Crystal record: LiCdSeH (R-3m)

This crystal was built from NaZnSeH (R-3m) by replacing Na by Li, then replacing Zn by Cd.

VASP relaxed the cell in HSE06, with PBE PAW potentials (H, Li_sv, Se, Cd), a 520 eV cutoff, Gaussian smearing of 0.02 eV, 25% exact exchange screened at 0.2 1/Å, and energies, forces and stresses corrected to twice the k-points along each axis by r2SCAN's change. A copy was also relaxed with r2SCAN (VASP) and the machine-learned potential PET-OMat-S.

Computing times, on virtual CPUs of a shared Intel Xeon server
Method | k-points | One run
HSE06 (VASP) | 4×4×4 | 5 min on 8 CPUs
r2SCAN (VASP) | 8×8×8 | 4.8 min on 2 CPUs
r2SCAN+rVV10 (VASP) | 8×8×8 | 14 min on 2 CPUs
TASK (VASP) | 8×8×8 | 4.7 min on 2 CPUs
PBEsol0 (VASP) | 4×4×4 | 1.9 min on 12 CPUs
PET-OMat-S | n/a | under 1 s on 1 CPU
One run is the wall time to compute the 8-atom cell from scratch, at fixed geometry with those k-points, plus any analysis of its bands, orbitals and charges, which differs between methods. Semilocal runs correct the energies, forces and stresses of HSE06 (VASP) for a coarse k-mesh, and a single run's time leaves them out.

A machine-learned potential finds that this structure, once disturbed, distorts and gains at least 24 meV per atom. The HSE06 k-mesh is coarse, which can put its gap about 0.05 eV off.

data_LiCdSeH
_symmetry_space_group_name_H-M 'R-3m'
_symmetry_Int_Tables_number 166
_cell_length_a 4.071
_cell_length_b 4.071
_cell_length_c 31.989
_cell_angle_alpha 90
_cell_angle_beta 90
_cell_angle_gamma 120
loop_
_atom_site_label
_atom_site_fract_x
_atom_site_fract_y
_atom_site_fract_z
H1 0 0 0.188
Li1 0 0 0
Li2 0 0 0.5
Cd1 0 0 0.2442
Se1 0 0 0.3838

Method | Band gap (eV) | Formation energy (eV/atom) | Volume per atom (Å³) | Bulk modulus (GPa)
HSE06 | 2.92 | −0.525 | 19.13 | n/a
r2SCAN | 2.53 | −0.558 | 19.00 | n/a
PET-OMat-S | n/a | −0.461 | 19.38 | 25

In HSE06 the gap is direct; the valence edge is mainly Se p and H s; the conduction edge is mainly Cd s and Se s. Local-orbital PBEsol+D3(BJ) in the program SIESTA disagrees on the volume per atom, giving 17.07 Å³. PBEsol in the program VASP disagrees on the band gap, giving 1.79 eV.

At 0 K, PET-OMat-S finds it unstable, with imaginary vibration at the zone centre (down to 175i cm⁻¹).